Relaxed structures: RuSbAs

Films of RuSbAs were cut with (001), (010), (100) or (110) faces. Each has the bulk's composition, and bare surfaces. Indices refer to the conventional cell of the ordered crystal (P21/c). The in-plane lattice was held at the bulk's, and all atoms relaxed.

The (001) surface of RuSbAs (P21/c), 11.4 Å film, relaxed in r2SCAN:
24
Lattice="6.205 0 0 0 6.4641 0 0 0 23.7047" pbc="T T F"
Sb 3.192 4.225 6.496
As 5.907 4.193 6.533
Ru 0.218 6.27 7.645
Ru 2.863 0.071 7.765
Sb 0.007 2.33 8.478
As 3.127 2.411 8.6
As 1.549 5.5 9.423
Sb 4.635 5.598 9.391
Ru 1.615 3.257 10.404
Ru 4.586 3.171 10.465
Sb 1.546 0.866 11.403
As 4.652 0.894 11.478
As 3.098 4.126 12.226
Sb 6.204 4.098 12.302
Ru 3.163 6.403 13.24
Ru 6.135 0.025 13.3
As 6.2 2.268 14.282
Sb 3.115 2.366 14.313
As 4.622 5.643 15.105
Sb 1.538 5.562 15.227
Ru 4.886 3.303 15.94
Ru 1.327 3.038 16.06
As 1.843 0.961 17.172
Sb 4.558 0.993 17.208

The (001) surface of RuSbAs (P21/c), 11.4 Å film, relaxed in PBEsol:
24
Lattice="6.1309 0 0 0 6.4201 0 0 0 23.7047" pbc="T T F"
Sb 3.023 4.207 6.538
As 5.805 4.167 6.552
Ru 0.2 6.226 7.624
Ru 2.838 0.086 7.767
Sb 0.008 2.295 8.492
As 3.089 2.374 8.63
As 1.521 5.461 9.415
Sb 4.582 5.542 9.397
Ru 1.592 3.248 10.408
Ru 4.538 3.145 10.475
Sb 1.523 0.872 11.392
As 4.596 0.901 11.482
As 3.061 4.111 12.223
Sb 0.004 4.082 12.313
Ru 3.12 6.355 13.23
Ru 6.065 0.038 13.296
As 0.005 2.25 14.289
Sb 3.076 2.332 14.307
As 4.568 5.584 15.075
Sb 1.518 5.505 15.212
Ru 4.819 3.296 15.937
Ru 1.326 3.015 16.081
As 1.852 0.957 17.153
Sb 4.634 0.997 17.167

The (100) surface of RuSbAs (P21/c), 10.8 Å film, relaxed in r2SCAN:
24
Lattice="6.4641 0 0 0 6.5054 0 0 0 22.0199" pbc="T T F"
Sb 5.562 2.922 6.501
Sb 4.135 6.175 6.501
Ru 3.222 2.036 7.104
Ru 0.011 5.289 7.104
As 0.919 1.077 7.327
As 2.313 4.33 7.327
As 4.149 1.331 9.169
As 5.548 4.584 9.169
Ru 6.423 0.42 9.577
Ru 3.273 3.673 9.577
Sb 0.874 2.792 10.101
Sb 2.358 6.044 10.101
Sb 4.106 2.704 11.919
Sb 5.59 5.957 11.919
Ru 0.041 1.822 12.443
Ru 3.191 5.075 12.443
As 2.315 0.912 12.851
As 0.917 4.165 12.851
As 5.545 1.165 14.693
As 4.151 4.418 14.693
Ru 3.243 0.207 14.916
Ru 6.454 3.459 14.916
Sb 2.329 2.573 15.519
Sb 0.903 5.826 15.519

The (100) surface of RuSbAs (P21/c), 10.8 Å film, relaxed in PBEsol:
24
Lattice="6.4201 0 0 0 6.4724 0 0 0 22.0199" pbc="T T F"
Sb 5.515 2.94 6.56
Sb 4.116 6.177 6.56
Ru 3.187 2.057 7.147
Ru 0.023 5.294 7.147
As 0.928 1.094 7.356
As 2.282 4.33 7.356
As 4.137 1.35 9.196
As 5.494 4.587 9.196
Ru 6.371 0.438 9.593
Ru 3.259 3.674 9.593
Sb 0.876 2.794 10.105
Sb 2.334 6.03 10.105
Sb 4.086 2.673 11.915
Sb 5.544 5.91 11.915
Ru 0.049 1.794 12.427
Ru 3.161 5.03 12.427
As 2.284 0.881 12.824
As 0.927 4.117 12.824
As 5.492 1.138 14.664
As 4.139 4.374 14.664
Ru 3.233 0.174 14.873
Ru 6.397 3.41 14.873
Sb 2.305 2.527 15.46
Sb 0.906 5.763 15.46

The (110) surface of RuSbAs (P21/c), 12.4 Å film, relaxed in r2SCAN:
36
Lattice="6.5054 -0.0167 0 -2.9376 8.465 0 0 0 25.1478" pbc="T T F"
Sb 3.516 3.819 6.249
Sb 3.322 6.694 7.06
As 1.743 0.145 7.541
Ru 0.989 7.737 7.589
Ru -0.844 3.381 7.679
As 1.537 3.767 8.225
As 4.863 1.273 8.473
Ru 0.762 1.596 9.282
As 4.76 4.818 9.279
Ru 2.507 5.77 9.486
Sb 0.096 6.785 9.724
Sb 3.087 1.989 10.368
Sb 3.343 7.956 10.579
Sb -0.112 3.117 11.297
Ru 3.98 4.126 11.536
Ru -0.783 8.286 11.646
As 1.673 5.093 11.714
As 4.493 0.217 12.467
As -1.593 6.176 12.681
As 1.227 1.3 13.434
Ru 0.745 6.571 13.502
Ru 5.426 2.25 13.612
Sb 3.012 3.276 13.851
Sb 3.124 6.885 14.568
Sb -0.187 4.403 14.78
Sb -0.134 8.072 15.424
Ru 0.393 0.622 15.662
As 4.645 1.558 15.869
Ru 2.137 4.797 15.866
As 4.542 5.103 16.675
As 1.363 2.626 16.923
Ru 3.744 3.012 17.469
As 1.157 6.247 17.606
Ru -1.026 7.12 17.559
Sb 3.146 8.147 18.088
Sb -0.616 2.574 18.899

The (110) surface of RuSbAs (P21/c), 12.4 Å film, relaxed in PBEsol:
36
Lattice="6.4724 0 0 -2.9013 8.3898 0 0 0 25.1478" pbc="T T F"
Sb 3.576 3.771 6.326
Sb 3.372 6.63 7.106
As 1.781 0.127 7.605
Ru 1.054 7.639 7.641
Ru -0.775 3.329 7.733
As 1.569 3.748 8.274
As 4.88 1.245 8.49
Ru 0.798 1.566 9.298
As 4.768 4.779 9.3
Ru 2.527 5.714 9.504
Sb 0.121 6.721 9.765
Sb 3.106 1.976 10.385
Sb 3.348 7.896 10.591
Sb -0.085 3.082 11.297
Ru 3.984 4.101 11.55
As 1.695 5.062 11.731
Ru -0.759 8.221 11.664
As 4.465 0.241 12.479
As -1.564 6.108 12.669
As 1.206 1.287 13.417
Ru 0.759 6.517 13.484
Ru 5.39 2.248 13.598
Sb 2.986 3.267 13.851
Sb 3.124 6.842 14.557
Sb -0.204 4.373 14.763
Sb -0.121 8.017 15.383
Ru 0.374 0.635 15.644
As 4.605 1.57 15.848
Ru 2.104 4.782 15.85
As 4.494 5.104 16.658
As 1.332 2.601 16.874
Ru 3.676 3.02 17.415
As 1.12 6.222 17.542
Ru -1.054 7.1 17.506
Sb 3.1 8.109 18.042
Sb -0.675 2.578 18.822
